Nb4MnCrB4 (P4/m)

Nb4MnCrB4 was derived from Nb2FeB2 (P4/mbm) by replacing 50% of the Fe by Cr in an ordered pattern, then replacing Fe by Cu, then replacing Cu by Mn.

How was it computed?
We optimised the atoms and lattice with plane-wave r2SCAN in our DFT code, keeping the symmetry. For comparison we relaxed it with the hybrid HSE06 (our DFT code) and PBEsol (our DFT code).

Computing times, on virtual CPUs of a shared AMD EPYC server
Method | k-points | One run
r2SCAN (our DFT code) | 5×5×9 | 35 s on 1 CPU
r2SCAN (VASP) | 5×5×9 | not given
PBEsol (our DFT code) | 5×5×9 | 21 s on 1 CPU
r2SCAN+rVV10 (our DFT code) | 5×5×9 | 41 s on 1 CPU
OFR2 (VASP) | 5×5×9 | not given
HSE06 (our DFT code) | 5×5×9 | 46 s on 4 CPUs
One run is the wall time to compute the 10-atom cell from scratch, at fixed geometry with those k-points, plus any analysis of its bands, orbitals and charges, which differs between methods.

The properties listed below are for a state with no moment on Cr or Mn. The formation energy's elemental references include antiferromagnetic fcc Mn. HSE06 tends to make a metal's bands too wide and its moments too large, so a GGA is often nearer to measurement. The density of states is a broadened average over interpolated bands, and can be 20% or more from the value at the Fermi level itself.

Where are the atoms?
data_Nb4MnCrB4
_symmetry_space_group_name_H-M 'P4/m'
_symmetry_Int_Tables_number 83
_cell_length_a 5.893
_cell_length_b 5.893
_cell_length_c 3.257
_cell_angle_alpha 90
_cell_angle_beta 90
_cell_angle_gamma 90
loop_
_atom_site_label
_atom_site_fract_x
_atom_site_fract_y
_atom_site_fract_z
B1 0.1102 0.389 0.5
Cr1 0 0 0.5
Mn1 0.5 0.5 0.5
Nb1 0.3198 0.1803 0

What does the calculation predict?
Formation energy (eV/atom): r2SCAN gives −0.646, HSE06 gives −0.536, PBEsol gives −0.694
Volume per atom (Å³): r2SCAN gives 11.31, HSE06 gives 11.18, PBEsol gives 11.11
Bulk modulus (GPa): r2SCAN gives 274, HSE06 gives 284, PBEsol gives 281
Density of states at E_F (states/eV per atom): r2SCAN gives 0.33, HSE06 gives 0.20, PBEsol gives 0.45
Shear modulus (GPa): r2SCAN gives 202, HSE06 gives 220, PBEsol gives 198

It has no band gap in r2SCAN, and the states at the Fermi level are mainly Nb d and Mn d. It has none in HSE06 either.

What is known of its stability?
At 0 K, PBEsol finds no imaginary vibration at the zone centre.